Relaxed structures: RuCo3Si4

In RuCo3Si4, one Co atom in 12 was replaced by Zn or Pt. All runs used one cell of 32 atoms, in which the atoms and the lattice relaxed.

RuCo3Si4 (R3), spin-polarized, relaxed in PBE:
{"group": "R3", "cell": {"a": 6.384, "c": 7.872}, "sites": [["Co", "9b", 0.1023, 0.6889, 0.5472], ["Ru", "3a", 0, 0, 0.3614], ["Si", "3a", 0, 0, 0.6637], ["Si", "9b", 0.0389, 0.2646, 0.1111]]}

Zn substituting for Co in RuCo3Si4 (R3), 1 in 12, spin-polarized, relaxed in PBE:
32
Lattice="6.3871 3.7031 -2.6138 -6.3982 3.7164 -2.6219 -0.006 7.4396 2.6461" pbc="T T T"
Si 1.571 7.178 -4.337
Si -0.615 8.899 -4.335
Si 3.284 5.515 -2.696
Si -3.223 5.572 -2.637
Si -0.022 11.158 -2.647
Ru 0.017 7.394 -2.358
Si 1.561 3.444 -1.785
Si -0.709 5.149 -1.807
Si 2.245 8.139 -1.776
Si -1.65 9.062 -1.759
Si 2.588 10.758 -1.717
Si -0.952 13.599 -1.714
Si -4.162 7.912 -1.649
Si -3.76 10.856 -1.602
Co 0.904 1.281 -0.897
Co -2.573 4.116 -0.924
Co 3.804 4.147 -0.921
Co -4.795 5.713 -0.939
Zn 1.578 5.785 -0.868
Co -2.287 6.82 -0.913
Co 3.997 6.846 -0.923
Co 0.629 9.722 -0.946
Co -1.55 11.281 -0.932
Co 4.834 11.281 -0.861
Co 0.912 12.42 -0.898
Si -0.101 7.55 0.033
Ru 0.016 3.728 0.177
Ru -3.189 9.272 0.207
Ru 3.222 9.298 0.224
Si -1.599 5.365 0.873
Si -0.965 9.898 0.886
Co 0.707 6.028 1.652

Pt substituting for Co in RuCo3Si4 (R3), 1 in 12, spin-polarized, relaxed in PBE:
32
Lattice="6.4231 3.7186 -2.6222 -6.4228 3.7086 -2.6355 0.0085 7.4345 2.6391" pbc="T T T"
Si 1.571 7.202 -4.363
Si -0.578 8.896 -4.363
Co -2.502 7.841 -3.571
Si -3.22 5.583 -2.653
Si 3.374 5.593 -2.679
Si -0.021 11.143 -2.66
Ru 0.006 7.44 -2.409
Si 1.536 3.404 -1.79
Si -0.68 5.193 -1.8
Si 2.263 8.105 -1.772
Si -1.642 9.066 -1.762
Si -0.964 13.605 -1.752
Si -4.199 7.957 -1.653
Si -3.786 10.817 -1.669
Si 2.614 10.778 -1.726
Co 0.655 9.725 -0.961
Co 0.864 12.412 -0.965
Co -2.551 4.151 -0.931
Co -4.765 5.706 -0.947
Pt 1.679 5.694 -0.941
Co -2.301 6.854 -0.937
Co 4.129 6.895 -0.913
Co -1.56 11.263 -0.933
Si -0.049 7.492 -0.003
Ru -0.008 3.691 0.206
Ru -3.216 9.288 0.223
Ru 3.227 9.297 0.223
Si -1.613 5.361 0.876
Si -0.962 9.894 0.871
Co 0.667 6.026 1.703
Co -1.556 7.566 1.706
Co 0.899 8.703 1.713
